Sr6N2BiP (Fm-3m)

This crystal was built from Sr3NSb (Pm-3m) by replacing 50% of the Sb by Bi in an ordered pattern, then replacing Sb by P.

Structure relaxed by PBE in the program VASP. Also run on that structure: the hybrid HSE06@PBE (GPAW). Relaxed separately: the machine-learned potential PET-OMAD-S.

Computing times, on virtual CPUs of a shared server
Method | k-points | One run
PBE (VASP) | 4×4×4 | not given
r2SCAN (VASP) | 4×4×4 | not given
HSE06@PBE (GPAW) | 2×2×2 | 2.2 min on 4 CPUs
PET-OMAD-S | n/a | under 1 s on 1 CPU
One run is the wall time to compute the 10-atom cell from scratch, at fixed geometry with those k-points, plus any analysis of its bands, orbitals and charges, which differs between methods.

A machine-learned potential finds that this structure, once disturbed, distorts and gains at least 21 meV per atom. Spin-orbit coupling is left out of the properties listed below, though the crystal holds Bi. The formation energy's elemental references include orthorhombic P.

The crystal is cubic (Fm-3m). Its primitive cell in JSON:
{"lattice_angstrom": [[5.173, 0.0, -5.173], [0.0, -5.173, -5.173], [-5.173, 5.173, 0.0]], "species": ["N", "N", "Sr", "Sr", "Sr", "Sr", "Sr", "Sr", "Bi", "P"], "fractional": [[0.25, 0.25, 0.75], [0.75, 0.75, 0.25], [0.0, 0.5, 0.0], [0.5, 0.0, 0.5], [0.5, 0.5, 0.0], [0.0, 0.0, 0.5], [0.0, 0.5, 0.5], [0.5, 0.0, 0.0], [0.0, 0.0, 0.0], [0.5, 0.5, 0.5]]}

Band gap (eV): PBE gives 0.41, HSE06@PBE gives 1.38
Formation energy (eV/atom): PBE gives −0.820, PET-OMAD-S gives −0.903
Volume per atom (Å³): PBE gives 27.69, PET-OMAD-S gives 26.32
Bulk modulus (GPa): PBE gives 46, PET-OMAD-S gives 43

In PBE the gap is direct; the valence edge is mainly N p; the conduction edge is mainly Sr d.

At 0 K, PBE finds it unstable, with imaginary vibration at the zone centre (down to 44i cm⁻¹).